Relaxed structures: Hf2V3Rh

One point defect at a time was put into Hf2V3Rh: V vacancy; Rh-on-V antisite; Hf-on-V antisite. The perfect cell has 24 atoms. Its lattice was held, and the atoms relaxed.

A neutral V vacancy in Hf2V3Rh (R-3m), 24-atom cell, relaxed in r2SCAN:
{"group": "C2/m", "cell": {"a": 10.342, "b": 10.267, "c": 7.286, "beta": 90.59}, "sites": [["Hf", "4i", 0.1262, 0, 0.6241], ["Hf", "4i", 0.129, 0.5, 0.6154], ["Hf", "8j", 0.1278, 0.2491, 0.8705], ["Rh", "4h", 0, 0.2528, 0.5], ["Rh", "4i", 0.2453, 0.5, 0.9968], ["V", "2a", 0, 0, 0], ["V", "4f", 0.25, 0.25, 0.5], ["V", "8j", 0.1223, 0.1281, 0.2498], ["V", "8j", 0.1286, 0.3794, 0.2399]]}

A neutral V vacancy in Hf2V3Rh (R-3m), 24-atom cell, relaxed in PBEsol:
{"group": "C2/m", "cell": {"a": 10.294, "b": 10.158, "c": 7.231, "beta": 91.07}, "sites": [["Hf", "4i", 0.1264, 0, 0.6245], ["Hf", "4i", 0.1288, 0.5, 0.6161], ["Hf", "8j", 0.1277, 0.249, 0.871], ["Rh", "4h", 0, 0.2528, 0.5], ["Rh", "4i", 0.2446, 0.5, 0.9959], ["V", "2a", 0, 0, 0], ["V", "4f", 0.25, 0.25, 0.5], ["V", "8j", 0.1226, 0.1277, 0.2499], ["V", "8j", 0.1267, 0.3791, 0.2399]]}

A neutral Rh-on-V antisite in Hf2V3Rh (R-3m), 24-atom cell, relaxed in r2SCAN:
{"group": "C2/m", "cell": {"a": 10.342, "b": 10.267, "c": 7.286, "beta": 90.59}, "sites": [["Hf", "4i", 0.125, 0, 0.625], ["Hf", "4i", 0.1262, 0.5, 0.6255], ["Hf", "8j", 0.1255, 0.2521, 0.8751], ["Rh", "2b", 0, 0.5, 0], ["Rh", "4h", 0, 0.2521, 0.5], ["Rh", "4i", 0.2437, 0, 0.9996], ["V", "2a", 0, 0, 0], ["V", "4f", 0.25, 0.25, 0.5], ["V", "8j", 0.1236, 0.1273, 0.252], ["V", "8j", 0.1282, 0.3776, 0.2475]]}

A neutral Rh-on-V antisite in Hf2V3Rh (R-3m), 24-atom cell, relaxed in PBEsol:
{"group": "C2/m", "cell": {"a": 10.294, "b": 10.158, "c": 7.231, "beta": 91.07}, "sites": [["Hf", "4i", 0.1246, 0, 0.625], ["Hf", "4i", 0.1258, 0.5, 0.6262], ["Hf", "8j", 0.1254, 0.2519, 0.8752], ["Rh", "2b", 0, 0.5, 0], ["Rh", "4h", 0, 0.2519, 0.5], ["Rh", "4i", 0.2448, 0, 0.9987], ["V", "2a", 0, 0, 0], ["V", "4f", 0.25, 0.25, 0.5], ["V", "8j", 0.1238, 0.1267, 0.2515], ["V", "8j", 0.1281, 0.377, 0.2488]]}

A neutral Hf-on-V antisite in Hf2V3Rh (R-3m), 24-atom cell, relaxed in r2SCAN:
{"group": "C2/m", "cell": {"a": 10.342, "b": 10.267, "c": 7.286, "beta": 90.59}, "sites": [["Hf", "2b", 0, 0.5, 0], ["Hf", "4i", 0.124, 0, 0.6226], ["Hf", "4i", 0.1269, 0.5, 0.6207], ["Hf", "8j", 0.1257, 0.2467, 0.8729], ["Rh", "4h", 0, 0.2482, 0.5], ["Rh", "4i", 0.246, 0, 0.9959], ["V", "2a", 0, 0, 0], ["V", "4f", 0.25, 0.25, 0.5], ["V", "8j", 0.1246, 0.1235, 0.2491], ["V", "8j", 0.1302, 0.371, 0.2604]]}

A neutral Hf-on-V antisite in Hf2V3Rh (R-3m), 24-atom cell, relaxed in PBEsol:
{"group": "C2/m", "cell": {"a": 10.294, "b": 10.158, "c": 7.231, "beta": 91.07}, "sites": [["Hf", "2b", 0, 0.5, 0], ["Hf", "4i", 0.1236, 0, 0.6228], ["Hf", "4i", 0.1267, 0.5, 0.6211], ["Hf", "8j", 0.1258, 0.2468, 0.8727], ["Rh", "4h", 0, 0.2485, 0.5], ["Rh", "4i", 0.2459, 0, 0.996], ["V", "2a", 0, 0, 0], ["V", "4f", 0.25, 0.25, 0.5], ["V", "8j", 0.1247, 0.1236, 0.2492], ["V", "8j", 0.1308, 0.3709, 0.2604]]}
